Relaxed structures: LaMo6S8

One point defect at a time was put into LaMo6S8: La-on-Mo antisite; S interstitial. The perfect cell has 30 atoms. Its lattice was held, and the atoms relaxed.

LaMo6S8 (R-3), relaxed in PBE:
{"group": "R-3", "cell": {"a": 9.195, "c": 11.57}, "sites": [["La", "3a", 0, 0, 0], ["Mo", "18f", 0.0166, 0.1757, 0.4034], ["S", "6c", 0, 0, 0.2445], ["S", "18f", 0.0036, 0.3773, 0.2502]]}

A neutral La-on-Mo antisite in LaMo6S8 (R-3), 30-atom cell, relaxed in PBE:
30
Lattice="4.5975 7.9631 0 4.5975 -7.9631 0 4.5975 2.6544 -7.7135" pbc="T T T"
S 10.303 -2.636 -6.908
Mo 10.687 -0.139 -6.923
Mo 8.278 -1.236 -6.84
S 10.801 2.294 -6.765
La 7.892 2.318 -6.671
S 9.04 5.16 -6.703
S 6.185 0.135 -6.607
S 4.908 2.766 -5.003
S 7.543 7.553 -4.958
S 7.549 -2.378 -4.809
Mo 9.94 -1.496 -4.726
Mo 7.748 0.01 -4.571
Mo 10.209 1.123 -4.627
S 8.387 2.579 -4.06
La 4.644 -2.55 -3.784
Mo 3.836 1.437 -3.278
S 6.501 -4.941 -3.096
Mo 4.075 4.061 -3.113
Mo 6.227 2.529 -2.965
S 5.831 0.021 -2.943
S 9.366 -0.19 -2.805
S 6.384 4.956 -2.818
S 2.871 0.357 -1.457
S 7.987 -2.732 -1.025
Mo 3.034 2.736 -0.982
S 4.437 -2.492 -0.883
Mo 5.209 1.217 -0.906
S 7.391 2.321 -0.807
Mo 5.419 3.873 -0.772
La 8.803 -0.11 -0.04

A neutral S interstitial in LaMo6S8 (R-3), 30-atom cell, relaxed in PBE:
31
Lattice="4.5975 7.9631 0 4.5975 -7.9631 0 4.5975 2.6544 -7.7135" pbc="T T T"
La 4.653 2.641 -7.631
S 10.298 -2.382 -7.346
Mo 8.307 -1.182 -6.903
Mo 10.769 -0.045 -6.902
Mo 8.572 1.452 -6.786
S 6.366 0.368 -6.66
S 10.946 2.367 -6.662
S 9.261 5.372 -6.668
S 6.31 4.456 -5.741
S 7.52 -2.317 -4.844
S 4.546 2.482 -4.805
S 7.471 7.612 -4.827
Mo 9.885 -1.451 -4.653
Mo 7.697 0.1 -4.6
Mo 10.146 1.228 -4.603
S 8.137 2.546 -4.624
La 9.098 5.302 -3.852
Mo 4.012 4.034 -3.064
Mo 3.729 1.311 -2.984
Mo 6.143 2.491 -2.974
S 6.421 -4.967 -2.946
S 9.263 -0.072 -2.795
S 5.771 -0.016 -2.805
S 6.341 4.967 -2.782
S 4.587 -2.497 -1.001
S 3.519 5.341 -0.996
S 2.929 0.377 -0.86
S 7.455 2.337 -0.888
Mo 3.161 2.839 -0.883
Mo 5.531 3.97 -0.762
Mo 5.28 1.268 -0.745
